Relaxed structures: CeRuAsO

Films of CeRuAsO were cut with (100) or (101) faces. Each has the bulk's composition, and bare surfaces. The in-plane lattice was held at the bulk's, and all atoms relaxed.

The (100) surface of CeRuAsO (P4/nmm), 12.2 Å film, spin-polarized, relaxed in PBEsol:
24
Lattice="4.0564 0 0 0 7.912 0 0 0 23.1409" pbc="T T F"
As 2.028 6.679 6.395
O 0 3.696 6.599
Ru 0 7.881 6.583
Ce 2.028 2.738 6.689
Ce 0 5.15 8.418
O 2.028 3.955 8.53
Ru 2.028 7.86 8.522
As 0 1.259 8.58
O 0 3.971 10.54
Ce 2.028 2.817 10.581
As 2.028 6.593 10.568
Ru 0 7.88 10.572
Ru 2.028 0.032 12.569
As 0 1.319 12.573
O 2.028 3.941 12.601
Ce 0 5.096 12.56
Ru 0 0.052 14.619
O 0 3.957 14.611
As 2.028 6.653 14.561
Ce 2.028 2.762 14.723
O 2.028 4.216 16.542
Ce 0 5.175 16.452
Ru 2.028 0.031 16.558
As 0 1.233 16.746

The (101) surface of CeRuAsO (P4/nmm), 10.8 Å film, spin-polarized, relaxed in PBEsol:
24
Lattice="8.8913 0 0 0 4.0564 0 0 0 23.2017" pbc="T T F"
As 6.928 0 6.463
Ru 7.926 2.028 7.136
O 3.492 0 7.216
Ce 4.543 2.028 7.674
Ce 1.585 0 8.385
Ru 7.019 0 8.873
O 2.563 2.028 8.867
As 8.187 2.028 9.494
As 4.954 0 10.119
O 1.673 0 10.695
Ru 6.102 2.028 10.684
Ce 2.711 2.028 11.25
Ce 8.594 0 11.951
Ru 5.203 0 12.518
O 0.741 2.028 12.507
As 6.351 2.028 13.083
As 3.118 0 13.708
O 8.742 0 14.334
Ru 4.286 2.028 14.328
Ce 0.829 2.028 14.816
Ce 6.763 0 15.528
O 7.814 2.028 15.986
Ru 3.379 0 16.065
As 4.378 2.028 16.739
